Crystal record: Rh2AlIn (R-3m)

Rh2AlIn was modelled from RhIn (Pm-3m) by making a 2 + 2 superlattice of In and Al (111) planes.

r2SCAN: meta-GGA DFT (VASP), gave the structure
PBEsol: plane-wave DFT (Quantum ESPRESSO), relaxed for itself
MACE-MPA-0: machine-learned potential, relaxed for itself

Computing times, on virtual CPUs of a shared Intel Xeon server
Method | k-points | One run
r2SCAN (VASP) | 10×10×10 | not given
PBEsol (Quantum ESPRESSO) | 10×10×10 | 3.1 min on 16 CPUs
MACE-MPA-0 | n/a | under 1 s on 1 CPU
One run is the wall time to compute the 8-atom cell from scratch, at fixed geometry with those k-points, plus any analysis of its bands, orbitals and charges, which differs between methods.

The density of states is a broadened average over interpolated bands, and can be 20% or more from the value at the Fermi level itself.

The crystal is trigonal (R-3m). Its primitive cell in fractional coordinates:
a, b, c = 4.372, 4.372, 7.657 Å; α, β, γ = 106.59°, 106.59°, 60°
Rh 0.9927 0.9927 0.978
Rh 0.25 0.25 0.75
Rh 0.5073 0.5073 0.522
Rh 0.75 0.75 0.25
Al 0.6233 0.6233 0.8699
Al 0.8767 0.8767 0.6301
In 0.1263 0.1263 0.3789
In 0.3737 0.3737 0.1211

Formation energy (eV/atom): r2SCAN gives −0.771, PBEsol gives −0.697, MACE-MPA-0 gives −0.711
Volume per atom (Å³): r2SCAN gives 14.96, PBEsol gives 14.80, MACE-MPA-0 gives 15.33
Bulk modulus (GPa): MACE-MPA-0 gives 164
Density of states within 0.4 eV of E_F (states/eV per atom): r2SCAN gives 0.44, PBEsol gives 0.46

It has no band gap in r2SCAN, and the states at the Fermi level are mainly Rh d.

At 0 K, MACE-MPA-0 finds no imaginary vibration in a supercell of 32 atoms.